Relaxed structures: SrZrO2S

In SrZrO2S, every S atom was replaced by Se or Te. Each began in the structure of SrZrO2S, and the atoms and the lattice relaxed within its symmetry.

SrZrO2S (P4/mmm), unstable to distortion according to a learned potential, relaxed in PBEsol (VASP):
{"group": "P4/mmm", "cell": {"a": 4.135, "c": 5.119}, "sites": [["O", "2e", 0, 0.5, 0.5], ["S", "1c", 0.5, 0.5, 0], ["Sr", "1a", 0, 0, 0], ["Zr", "1d", 0.5, 0.5, 0.5]]}

SrZrO2Se (P4/mmm), held on the lattice of SrZrO2S, relaxed in PBEsol (VASP):
{"group": "P4/mmm", "cell": {"a": 4.135, "c": 5.119}, "sites": [["O", "2e", 0, 0.5, 0.5], ["Se", "1c", 0.5, 0.5, 0], ["Sr", "1a", 0, 0, 0], ["Zr", "1d", 0.5, 0.5, 0.5]]}
